Relaxed structures: LaFe2Si2

In LaFe2Si2, every Si atom was replaced by P or Ge. Each began in the structure of LaFe2Si2, and the atoms and the lattice relaxed within its symmetry.

LaFe2Si2 (I4/mmm), relaxed in PBE (GPAW):
{"group": "I4/mmm", "cell": {"a": 4.062, "c": 9.95}, "sites": [["Fe", "4d", 0, 0.5, 0.25], ["La", "2a", 0, 0, 0], ["Si", "4e", 0, 0, 0.3567]]}

LaFe2Si2 (I4/mmm), relaxed in RPBE (VASP):
{"group": "I4/mmm", "cell": {"a": 4.08, "c": 10.001}, "sites": [["Fe", "4d", 0, 0.5, 0.25], ["La", "2a", 0, 0, 0], ["Si", "4e", 0, 0, 0.3553]]}

LaFe2Si2 (I4/mmm), relaxed in r2SCAN (VASP):
{"group": "I4/mmm", "cell": {"a": 4.042, "c": 9.941}, "sites": [["Fe", "4d", 0, 0.5, 0.25], ["La", "2a", 0, 0, 0], ["Si", "4e", 0, 0, 0.3511]]}

LaFe2P2 (I4/mmm), relaxed in PBE (GPAW):
{"group": "I4/mmm", "cell": {"a": 3.828, "c": 10.945}, "sites": [["Fe", "4d", 0, 0.5, 0.25], ["La", "2a", 0, 0, 0], ["P", "4e", 0, 0, 0.3512]]}

LaFe2P2 (I4/mmm), relaxed in RPBE (VASP):
{"group": "I4/mmm", "cell": {"a": 3.838, "c": 11.035}, "sites": [["Fe", "4d", 0, 0.5, 0.25], ["La", "2a", 0, 0, 0], ["P", "4e", 0, 0, 0.3501]]}

LaFe2Ge2 (I4/mmm), relaxed in PBE (GPAW):
{"group": "I4/mmm", "cell": {"a": 4.143, "c": 10.176}, "sites": [["Fe", "4d", 0, 0.5, 0.25], ["Ge", "4e", 0, 0, 0.3599], ["La", "2a", 0, 0, 0]]}

LaFe2Ge2 (I4/mmm), relaxed in RPBE (VASP):
{"group": "I4/mmm", "cell": {"a": 4.174, "c": 10.247}, "sites": [["Fe", "4d", 0, 0.5, 0.25], ["Ge", "4e", 0, 0, 0.3588], ["La", "2a", 0, 0, 0]]}

LaFe2Ge2 (I4/mmm), relaxed in PBEsol (SIESTA):
{"group": "I4/mmm", "cell": {"a": 4.084, "c": 10.011}, "sites": [["Fe", "4d", 0, 0.5, 0.25], ["Ge", "4e", 0, 0, 0.3627], ["La", "2a", 0, 0, 0]]}

LaFe2Ge2 (I4/mmm), held on the lattice of LaFe2Si2, relaxed in PBE (GPAW):
{"group": "I4/mmm", "cell": {"a": 4.062, "c": 9.949}, "sites": [["Fe", "4d", 0, 0.5, 0.25], ["Ge", "4e", 0, 0, 0.3635], ["La", "2a", 0, 0, 0]]}

LaFe2Ge2 (I4/mmm), held on the lattice of LaFe2Si2, relaxed in RPBE (VASP):
{"group": "I4/mmm", "cell": {"a": 4.08, "c": 10.001}, "sites": [["Fe", "4d", 0, 0.5, 0.25], ["Ge", "4e", 0, 0, 0.3628], ["La", "2a", 0, 0, 0]]}
